Relaxed structures: BaSrHf2O6

The Sr and Ba atoms of BaSrHf2O6 were arranged in different patterns on the sites that they share. All patterns used one cell of 20 atoms with 4 of these sites, and the atoms and the lattice relaxed.

BaSrHf2O6 (P4/mmm), P4/mmm order with 33% unlike pairs, relaxed in PBE (VASP):
{"group": "P4/mmm", "cell": {"a": 4.166, "c": 8.331}, "sites": [["Ba", "1b", 0, 0, 0.5], ["Hf", "2h", 0.5, 0.5, 0.2469], ["O", "1c", 0.5, 0.5, 0], ["O", "1d", 0.5, 0.5, 0.5], ["O", "4i", 0, 0.5, 0.2441], ["Sr", "1a", 0, 0, 0]]}

BaSrHf2O6 (P4/mmm), P4/mmm order with 67% unlike pairs, relaxed in PBE (VASP):
{"group": "P4/mmm", "cell": {"a": 5.892, "c": 4.164}, "sites": [["Ba", "1d", 0.5, 0.5, 0.5], ["Hf", "2f", 0, 0.5, 0], ["O", "2e", 0, 0.5, 0.5], ["O", "4j", 0.2473, 0.2473, 0], ["Sr", "1b", 0, 0, 0.5]]}
